Relaxed structures: ZnSiO3

One point defect at a time was put into ZnSiO3: Si vacancy; Zn-on-Si antisite; Zn vacancy. The perfect cell has 40 atoms. Its lattice was held, and the atoms relaxed.

A neutral Zn-on-Si antisite in ZnSiO3 (R32), 40-atom cell, spin-polarized, relaxed in PBEsol (VASP):
{"group": "R3", "cell": {"a": 9.833, "c": 12.773}, "sites": [["O", "9b", 0.0063, 0.3708, 0.4959], ["O", "9b", 0.0073, 0.6864, 0.0041], ["O", "9b", 0.0204, 0.1682, 0.6678], ["O", "9b", 0.0267, 0.8274, 0.8332], ["O", "9b", 0.1452, 0.1348, 0.51], ["O", "9b", 0.1485, 0.4753, 0.9966], ["O", "9b", 0.1641, 0.4908, 0.6648], ["O", "9b", 0.1698, 0.7006, 0.8367], ["Si", "3a", 0, 0, 0.5983], ["Si", "9b", 0.0081, 0.5008, 0.6011], ["Si", "9b", 0.1641, 0.8303, 0.7319], ["Zn", "3a", 0, 0, 0.1065], ["Zn", "3a", 0, 0, 0.3784], ["Zn", "3a", 0, 0, 0.8789], ["Zn", "9b", 0.0067, 0.4983, 0.8916], ["Zn", "9b", 0.0126, 0.5076, 0.1124]]}

A neutral Zn vacancy in ZnSiO3 (R32), 40-atom cell, spin-polarized, relaxed in PBEsol (VASP):
{"group": "R3", "cell": {"a": 9.833, "c": 12.773}, "sites": [["O", "9b", 0.0005, 0.682, 0.998], ["O", "9b", 0.0117, 0.1661, 0.6668], ["O", "9b", 0.0298, 0.3342, 0.8359], ["O", "9b", 0.0378, 0.8333, 0.8308], ["O", "9b", 0.1354, 0.1348, 0.5003], ["O", "9b", 0.1503, 0.4825, 0.6691], ["O", "9b", 0.167, 0.0125, 0.3334], ["O", "9b", 0.1715, 0.6994, 0.8312], ["Si", "3a", 0, 0, 0.3973], ["Si", "3a", 0, 0, 0.602], ["Si", "9b", 0, 0.4993, 0.3991], ["Si", "9b", 0.0066, 0.5, 0.6009], ["Zn", "3a", 0, 0, 0.0852], ["Zn", "9b", 0.0044, 0.5052, 0.8915], ["Zn", "9b", 0.1686, 0.8299, 0.4524]]}
